Hexagonal PtIrSi from first principles

This crystal was derived from PtNiSi (P63/mmc; itself made from Ni2Ge by substitution) by replacing Ni by Co, then replacing Co by Ir.

VASP relaxed the cell in PBE, with PBE PAW potentials (Si, Ir, Pt), a 450 eV cutoff, Gaussian smearing of 0.1 eV. A copy was also relaxed with the machine-learned potential MACE-MPA-0 and LAK (VASP).

Computing times, on virtual CPUs of a shared server
Method | k-points | One run
PBE (VASP) | 10×10×6 | 41 s on 1 CPU
LAK (VASP) | 10×10×6 | 2.4 min on 2 CPUs
MACE-MPA-0 | n/a | under 1 s on 1 CPU
One run is the wall time to compute the 6-atom cell from scratch, at fixed geometry with those k-points, plus any analysis of its bands, orbitals and charges, which differs between methods.

A machine-learned potential finds that this structure, once disturbed, distorts and gains at least 99 meV per atom. The density of states is a broadened average over interpolated bands, and can be 20% or more from the value at the Fermi level itself.

data_PtIrSi
_symmetry_space_group_name_H-M 'P63/mmc'
_symmetry_Int_Tables_number 194
_cell_length_a 4.135
_cell_length_b 4.135
_cell_length_c 5.878
_cell_angle_alpha 90
_cell_angle_beta 90
_cell_angle_gamma 120
loop_
_atom_site_label
_atom_site_fract_x
_atom_site_fract_y
_atom_site_fract_z
Si1 0.3333 0.6667 0.25
Ir1 0.6667 0.3333 0.25
Pt1 0 0 0

Formation energy (eV/atom): PBE gives −0.397, MACE-MPA-0 gives −0.391, LAK gives −0.348
Volume per atom (Å³): PBE gives 14.51, MACE-MPA-0 gives 14.38, LAK gives 14.85
Density of states at E_F (states/eV per atom): PBE gives 0.40, LAK gives 0.34
Highest phonon at Γ (cm⁻¹): PBE gives 370, MACE-MPA-0 gives 335

It has no band gap in PBE, and the states at the Fermi level are mainly Ir d and Pt d.

At 0 K, PBE finds it unstable, with imaginary vibration at the zone centre (down to 198i cm⁻¹).